Relaxed structures: Fe5Co3B8

In Fe5Co3B8, one Fe atom in 10 (site 2 of 4) was replaced by Mn, Cu or Mo. All runs used one cell of 32 atoms, in which the atoms and the lattice relaxed.

Fe5Co3B8 (Cm), spin-polarized, relaxed in PBEsol:
{"group": "Cm", "cell": {"a": 10.393, "b": 6.006, "c": 3.915, "beta": 90.56}, "sites": [["B", "2a", 0.109, 0.5, 0.127], ["B", "2a", 0.1095, 0, 0.1225], ["B", "2a", 0.3554, 0, 0.3785], ["B", "2a", 0.3561, 0.5, 0.3779], ["B", "4b", 0.1421, 0.2492, 0.8772], ["B", "4b", 0.3928, 0.2505, 0.6199], ["Co", "2a", 0.0357, 0, 0.6235], ["Co", "4b", 0.2131, 0.2496, 0.3769], ["Fe", "2a", 0.0355, 0.5, 0.6251], ["Fe", "2a", 0.2847, 0.5, 0.8723], ["Fe", "2a", 0.2882, 0, 0.8769], ["Fe", "4b", 0.4649, 0.2508, 0.1242]]}

Mn substituting for Fe (site 2 of 4) in Fe5Co3B8 (Cm), 1 in 10, spin-polarized, relaxed in PBEsol:
32
Lattice="0 -5.9996 0 -5.1877 2.9998 -3.8966 5.2283 -2.9998 -3.9508" pbc="T T T"
Fe -0.325 -4.509 -7.363
Fe -0.325 -1.491 -7.363
B -1.474 -3 -6.366
B -1.454 0 -6.379
Co 0.398 -6 -5.4
B -1.086 -4.497 -5.431
Fe 0.393 -3 -5.388
B -1.086 -1.503 -5.431
Fe 3.014 -6 -4.426
B 1.503 -4.504 -4.411
Fe -2.19 -3 -4.4
Fe 2.984 -3 -4.437
B -3.714 -1.506 -4.381
B 1.503 -1.495 -4.411
Mn -2.197 0 -4.407
B -3.714 1.506 -4.381
B 1.161 -6 -3.447
Fe -0.356 -4.51 -3.437
B -4.049 -3 -3.42
B 1.157 -3 -3.432
Fe -0.356 -1.49 -3.437
B -4.069 0 -3.401
Co 2.229 -4.496 -2.454
Co 2.229 -1.504 -2.454
B -1.495 -3 -2.428
Co -2.967 -1.496 -2.43
B -1.478 0 -2.396
Co -2.967 1.496 -2.43
Co 0.384 -6 -1.481
B -1.108 -4.497 -1.474
Fe 0.381 -3 -1.48
B -1.108 -1.502 -1.474

Mn substituting for Fe (site 2 of 4) in Fe5Co3B8 (Cm), 1 in 10, spin-polarized, relaxed in r2SCAN (doubtful):
32
Lattice="0 -5.89 0 -5.3627 2.945 -3.9298 5.4311 -2.945 -4.0197" pbc="T T T"
Fe -0.295 -4.386 -7.462
Fe -0.295 -1.504 -7.462
B -1.482 0 -6.45
B -1.546 -2.945 -6.443
Co 0.405 -5.89 -5.474
B -1.139 -4.42 -5.516
Fe 0.404 -2.945 -5.476
B -1.139 -1.47 -5.516
Fe 3.141 -5.89 -4.49
B 1.596 -4.434 -4.461
Fe 3.129 -2.945 -4.49
B 1.596 -1.456 -4.461
Fe -2.253 -2.945 -4.445
B -3.805 -1.489 -4.413
Mn -2.242 0 -4.441
B -3.805 1.489 -4.413
B 1.212 -5.89 -3.495
Fe -0.345 -4.393 -3.49
B 1.251 -2.945 -3.499
Fe -0.345 -1.497 -3.49
B -4.185 -2.945 -3.447
B -4.149 0 -3.45
Co 2.315 -4.407 -2.488
Co 2.315 -1.483 -2.488
B -1.582 -2.945 -2.449
Co -3.079 -1.46 -2.434
B -1.516 0 -2.412
Co -3.079 1.46 -2.434
Co 0.389 -5.89 -1.504
B -1.168 -4.416 -1.509
Fe 0.371 -2.945 -1.506
B -1.168 -1.474 -1.509

Cu substituting for Fe (site 2 of 4) in Fe5Co3B8 (Cm), 1 in 10, spin-polarized, relaxed in PBEsol:
32
Lattice="0 -6.0326 0 -5.1578 3.0163 -3.8791 5.2135 -3.0163 -3.9535" pbc="T T T"
Fe -0.311 -4.554 -7.34
Fe -0.311 -1.478 -7.34
B -1.418 0 -6.393
B -1.474 -3.016 -6.34
Co 0.393 -6.033 -5.393
B -1.054 -4.5 -5.407
Fe 0.41 -3.016 -5.381
B -1.054 -1.532 -5.407
Fe 3.019 -6.033 -4.426
B 1.502 -4.529 -4.407
Fe -2.188 -3.016 -4.404
Fe 2.967 -3.016 -4.441
B -3.711 -1.525 -4.379
B 1.502 -1.503 -4.407
Cu -2.153 0 -4.36
B -3.711 1.525 -4.379
B 1.17 -6.033 -3.448
Fe -0.333 -4.535 -3.424
B -4.001 -3.016 -3.398
B 1.123 -3.016 -3.416
Fe -0.333 -1.498 -3.424
B -4.089 0 -3.393
Co 2.233 -4.48 -2.444
B -1.49 -3.016 -2.445
Co 2.233 -1.552 -2.444
Co -2.961 -1.48 -2.437
B -1.431 0 -2.365
Co -2.961 1.48 -2.437
Co 0.415 -6.033 -1.482
B -1.095 -4.519 -1.482
B -1.095 -1.514 -1.482
Fe 0.355 -3.016 -1.446

Cu substituting for Fe (site 2 of 4) in Fe5Co3B8 (Cm), 1 in 10, spin-polarized, relaxed in r2SCAN (doubtful):
32
Lattice="0 -5.9093 0 -5.3521 2.9547 -3.9282 5.4285 -2.9547 -4.0284" pbc="T T T"
Fe -0.331 -4.403 -7.479
Fe -0.331 -1.506 -7.479
B -1.565 -2.955 -6.414
B -1.467 0 -6.444
Co 0.399 -5.909 -5.501
B -1.113 -4.414 -5.496
Fe 0.42 -2.955 -5.485
B -1.113 -1.496 -5.496
Fe 3.148 -5.909 -4.507
B 1.6 -4.445 -4.472
Fe -2.301 -2.955 -4.473
Fe 3.146 -2.955 -4.498
B 1.6 -1.465 -4.472
B -3.821 -1.498 -4.411
Cu -2.213 0 -4.403
B -3.821 1.498 -4.411
B 1.221 -5.909 -3.515
Fe -0.308 -4.409 -3.489
B 1.233 -2.955 -3.499
Fe -0.308 -1.5 -3.489
B -4.174 -2.955 -3.417
B -4.171 0 -3.437
Co 2.335 -4.379 -2.491
B -1.582 -2.955 -2.496
Co 2.335 -1.53 -2.491
Co -3.076 -1.439 -2.441
B -1.473 0 -2.404
Co -3.076 1.439 -2.441
Co 0.436 -5.909 -1.494
B -1.168 -4.426 -1.547
Fe 0.37 -2.955 -1.468
B -1.168 -1.483 -1.547

Mo substituting for Fe (site 2 of 4) in Fe5Co3B8 (Cm), 1 in 10, spin-polarized, relaxed in PBEsol:
32
Lattice="0 -5.9479 0 -5.2811 2.974 -3.93 5.3465 -2.974 -4.0169" pbc="T T T"
Fe -0.321 -4.467 -7.477
Fe -0.321 -1.481 -7.477
B -1.485 -2.974 -6.462
B -1.435 0 -6.509
Co 0.425 -5.948 -5.463
B -1.066 -4.43 -5.549
Fe 0.434 -2.974 -5.469
B -1.066 -1.518 -5.549
Fe 3.079 -5.948 -4.49
B 1.556 -4.469 -4.466
Fe 3.047 -2.974 -4.499
B 1.556 -1.479 -4.466
Fe -2.252 -2.974 -4.447
B -3.822 -1.521 -4.398
Mo -2.218 0 -4.442
B -3.822 1.521 -4.398
B 1.179 -5.948 -3.499
Fe -0.315 -4.422 -3.467
B 1.227 -2.974 -3.482
Fe -0.315 -1.526 -3.467
B -4.142 -2.974 -3.431
B -4.198 0 -3.405
Co 2.282 -4.484 -2.519
B -1.516 -2.974 -2.452
Co 2.282 -1.464 -2.519
Co -3.022 -1.505 -2.416
B -1.473 0 -2.363
Co -3.022 1.505 -2.416
Co 0.385 -5.948 -1.51
B -1.13 -4.448 -1.484
Fe 0.407 -2.974 -1.497
B -1.13 -1.5 -1.484

Mo substituting for Fe (site 2 of 4) in Fe5Co3B8 (Cm), 1 in 10, spin-polarized, relaxed in r2SCAN (doubtful):
32
Lattice="0 -5.9041 0 -5.3969 2.952 -3.9517 5.5135 -2.952 -4.106" pbc="T T T"
Fe -0.255 -4.396 -7.575
Fe -0.255 -1.508 -7.575
B -1.505 -2.952 -6.556
B -1.451 0 -6.553
B -1.096 -4.411 -5.643
B -1.096 -1.493 -5.643
Co 0.452 -5.904 -5.543
Fe 0.444 -2.952 -5.546
Fe 3.196 -5.904 -4.575
Fe 3.211 -2.952 -4.562
B 1.646 -4.439 -4.531
Fe -2.262 -2.952 -4.499
B 1.646 -1.465 -4.531
Mo -2.253 0 -4.488
B -3.857 -1.516 -4.414
B -3.857 1.516 -4.414
B 1.237 -5.904 -3.565
B 1.327 -2.952 -3.552
Fe -0.272 -4.375 -3.517
Fe -0.272 -1.529 -3.517
B -4.233 -2.952 -3.442
B -4.226 0 -3.441
Co 2.337 -4.475 -2.561
Co 2.337 -1.429 -2.561
B -1.575 -2.952 -2.475
Co -3.114 -1.497 -2.404
B -1.526 0 -2.418
Co -3.114 1.497 -2.404
Co 0.373 -5.904 -1.508
B -1.169 -4.42 -1.529
Fe 0.397 -2.952 -1.543
B -1.169 -1.484 -1.529
